Relaxed structures: MgPb4S4Se

In MgPb4S4Se, a fraction x of the S atoms was replaced by Te. Every composition used one cell of 10 atoms with 4 of these sites, and the atoms and the lattice relaxed.

MgPb4S4Se (C2/m), relaxed in LC-ωPBE+SOC (our DFT code):
{"group": "C2/m", "cell": {"a": 13.789, "b": 4.094, "c": 10.277, "beta": 120.12}, "sites": [["Mg", "2c", 0, 0, 0.5], ["Pb", "4i", 0.0971, 0.5, 0.8764], ["Pb", "4i", 0.2074, 0, 0.3102], ["S", "4i", 0.0751, 0.5, 0.3986], ["S", "4i", 0.1853, 0, 0.753], ["Se", "2a", 0, 0, 0]]}

MgPb4S4Se (C2/m), relaxed in LDA (CP2K):
{"group": "C2/m", "cell": {"a": 13.455, "b": 4.052, "c": 10.009, "beta": 119.69}, "sites": [["Mg", "2c", 0, 0, 0.5], ["Pb", "4i", 0.1039, 0.5, 0.8892], ["Pb", "4i", 0.2022, 0, 0.3115], ["S", "4i", 0.0817, 0.5, 0.4035], ["S", "4i", 0.1904, 0, 0.7687], ["Se", "2a", 0, 0, 0]]}

MgPb4TeS3Se (Cm), relaxed in PBEsol (our DFT code):
{"group": "Cm", "cell": {"a": 13.93, "b": 4.166, "c": 10.364, "beta": 119.5}, "sites": [["Mg", "2a", 0.0111, 0, 0.4882], ["Pb", "2a", 0.1116, 0.5, 0.9061], ["Pb", "2a", 0.1989, 0, 0.2977], ["Pb", "2a", 0.2892, 0.5, 0.6978], ["Pb", "2a", 0.3987, 0, 0.1126], ["S", "2a", 0.0851, 0.5, 0.4005], ["S", "2a", 0.1816, 0, 0.7715], ["S", "2a", 0.3157, 0.5, 0.2334], ["Se", "2a", 0.4942, 0.5, 0.9963], ["Te", "2a", 0.4138, 0, 0.5959]]}

MgPb4TeS3Se (Cm), relaxed in r2SCAN (our DFT code):
{"group": "Cm", "cell": {"a": 14.131, "b": 4.208, "c": 10.527, "beta": 119.54}, "sites": [["Mg", "2a", 0.0105, 0, 0.4876], ["Pb", "2a", 0.1094, 0.5, 0.8988], ["Pb", "2a", 0.2022, 0, 0.2963], ["Pb", "2a", 0.2895, 0.5, 0.7002], ["Pb", "2a", 0.4043, 0, 0.1194], ["S", "2a", 0.0833, 0.5, 0.4014], ["S", "2a", 0.1761, 0, 0.7635], ["S", "2a", 0.3183, 0.5, 0.2378], ["Se", "2a", 0.4949, 0.5, 0.9981], ["Te", "2a", 0.4113, 0, 0.5969]]}

MgPb4Te2S2Se (C2/m), unstable to distortion according to a learned potential, relaxed in PBEsol (our DFT code):
{"group": "C2/m", "cell": {"a": 14.196, "b": 4.284, "c": 10.461, "beta": 119.89}, "sites": [["Mg", "2c", 0, 0, 0.5], ["Pb", "4i", 0.0885, 0.5, 0.8868], ["Pb", "4i", 0.1914, 0, 0.3208], ["S", "4i", 0.0857, 0.5, 0.4165], ["Se", "2a", 0, 0, 0], ["Te", "4i", 0.1996, 0, 0.783]]}

MgPb4Te2S2Se (C2/m), unstable to distortion according to a learned potential, relaxed in r2SCAN (our DFT code):
{"group": "C2/m", "cell": {"a": 14.384, "b": 4.338, "c": 10.604, "beta": 120.02}, "sites": [["Mg", "2c", 0, 0, 0.5], ["Pb", "4i", 0.0863, 0.5, 0.8847], ["Pb", "4i", 0.1949, 0, 0.3204], ["S", "4i", 0.0853, 0.5, 0.4149], ["Se", "2a", 0, 0, 0], ["Te", "4i", 0.1975, 0, 0.7813]]}

MgPb4Te2S2Se (C2/m), unstable to distortion according to a learned potential, relaxed in r2SCAN+rVV10 (our DFT code):
{"group": "C2/m", "cell": {"a": 14.297, "b": 4.307, "c": 10.541, "beta": 119.99}, "sites": [["Mg", "2c", 0, 0, 0.5], ["Pb", "4i", 0.0877, 0.5, 0.8861], ["Pb", "4i", 0.193, 0, 0.3205], ["S", "4i", 0.085, 0.5, 0.4156], ["Se", "2a", 0, 0, 0], ["Te", "4i", 0.1986, 0, 0.7819]]}

MgPb4Te2S2Se (C2/m), unstable to distortion according to a learned potential, relaxed in LC-ωPBE+SOC (our DFT code):
{"group": "C2/m", "cell": {"a": 14.721, "b": 4.25, "c": 10.482, "beta": 120.32}, "sites": [["Mg", "2c", 0, 0, 0.5], ["Pb", "4i", 0.0722, 0.5, 0.8739], ["Pb", "4i", 0.2164, 0, 0.3268], ["S", "4i", 0.077, 0.5, 0.4142], ["Se", "2a", 0, 0, 0], ["Te", "4i", 0.1992, 0, 0.7847]]}

MgPb4Te2S2Se (C2/m), unstable to distortion according to a learned potential, relaxed in LDA (CP2K):
{"group": "C2/m", "cell": {"a": 14.012, "b": 4.241, "c": 10.314, "beta": 119.71}, "sites": [["Mg", "2c", 0, 0, 0.5], ["Pb", "4i", 0.0877, 0.5, 0.8868], ["Pb", "4i", 0.1921, 0, 0.3195], ["S", "4i", 0.087, 0.5, 0.4153], ["Se", "2a", 0, 0, 0], ["Te", "4i", 0.2004, 0, 0.7858]]}

MgPb4Te3SSe (Cm), relaxed in PBEsol (our DFT code):
{"group": "Cm", "cell": {"a": 14.489, "b": 4.334, "c": 10.728, "beta": 119.97}, "sites": [["Mg", "2a", 0.0174, 0, 0.4882], ["Pb", "2a", 0.0953, 0.5, 0.906], ["Pb", "2a", 0.1864, 0, 0.3045], ["Pb", "2a", 0.3014, 0.5, 0.6878], ["Pb", "2a", 0.4068, 0, 0.1048], ["S", "2a", 0.0893, 0.5, 0.414], ["Se", "2a", 0.4932, 0.5, 0.9972], ["Te", "2a", 0.1931, 0, 0.7913], ["Te", "2a", 0.3056, 0.5, 0.2218], ["Te", "2a", 0.4116, 0, 0.5843]]}

MgPb4Te3SSe (Cm), relaxed in r2SCAN (our DFT code):
{"group": "Cm", "cell": {"a": 14.733, "b": 4.382, "c": 10.934, "beta": 120.38}, "sites": [["Mg", "2a", 0.4803, 0.5, 0.5142], ["Pb", "2a", 0.0919, 0.5, 0.8983], ["Pb", "2a", 0.2016, 0, 0.3158], ["Pb", "2a", 0.3095, 0.5, 0.6992], ["Pb", "2a", 0.4046, 0, 0.0967], ["S", "2a", 0.4122, 0, 0.5821], ["Se", "2a", 0.0064, 0, 0.9993], ["Te", "2a", 0.0915, 0.5, 0.4107], ["Te", "2a", 0.1927, 0, 0.7758], ["Te", "2a", 0.3092, 0.5, 0.2079]]}

MgPb4Te3SSe (Cm), relaxed in LC-ωPBE+SOC (our DFT code):
{"group": "Cm", "cell": {"a": 15.062, "b": 4.299, "c": 11.4, "beta": 123.27}, "sites": [["Mg", "2a", 0.0324, 0, 0.4737], ["Pb", "2a", 0.096, 0.5, 0.8943], ["Pb", "2a", 0.1998, 0, 0.2909], ["Pb", "2a", 0.2942, 0.5, 0.6787], ["Pb", "2a", 0.4071, 0, 0.086], ["S", "2a", 0.0922, 0.5, 0.4268], ["Se", "2a", 0.4913, 0.5, 0.0122], ["Te", "2a", 0.1779, 0, 0.7927], ["Te", "2a", 0.3133, 0.5, 0.2387], ["Te", "2a", 0.3959, 0, 0.606]]}

MgPb4Te4Se (C2/m), relaxed in PBEsol (our DFT code):
{"group": "C2/m", "cell": {"a": 14.711, "b": 4.432, "c": 10.869, "beta": 119.57}, "sites": [["Mg", "2c", 0, 0, 0.5], ["Pb", "4i", 0.0969, 0.5, 0.9077], ["Pb", "4i", 0.1934, 0, 0.2955], ["Se", "2a", 0, 0, 0], ["Te", "4i", 0.0927, 0.5, 0.4115], ["Te", "4i", 0.1898, 0, 0.7878]]}

MgPb4Te4Se (C2/m), relaxed in r2SCAN (our DFT code):
{"group": "C2/m", "cell": {"a": 14.914, "b": 4.483, "c": 11.013, "beta": 119.62}, "sites": [["Mg", "2c", 0, 0, 0.5], ["Pb", "4i", 0.0962, 0.5, 0.9062], ["Pb", "4i", 0.1945, 0, 0.2959], ["Se", "2a", 0, 0, 0], ["Te", "4i", 0.0923, 0.5, 0.411], ["Te", "4i", 0.1896, 0, 0.7872]]}

MgPb4Te4Se (C2/m), relaxed in LC-ωPBE+SOC (our DFT code):
{"group": "C2/m", "cell": {"a": 14.765, "b": 4.426, "c": 10.894, "beta": 119.66}, "sites": [["Mg", "2c", 0, 0, 0.5], ["Pb", "4i", 0.0935, 0.5, 0.9024], ["Pb", "4i", 0.1974, 0, 0.2961], ["Se", "2a", 0, 0, 0], ["Te", "4i", 0.0919, 0.5, 0.4101], ["Te", "4i", 0.1895, 0, 0.7864]]}

MgPb4Te4Se (C2/m), relaxed in LDA (CP2K):
{"group": "C2/m", "cell": {"a": 14.53, "b": 4.388, "c": 10.736, "beta": 119.46}, "sites": [["Mg", "2c", 0, 0, 0.5], ["Pb", "4i", 0.0956, 0.5, 0.9069], ["Pb", "4i", 0.1941, 0, 0.2937], ["Se", "2a", 0, 0, 0], ["Te", "4i", 0.0951, 0.5, 0.4106], ["Te", "4i", 0.1912, 0, 0.7916]]}
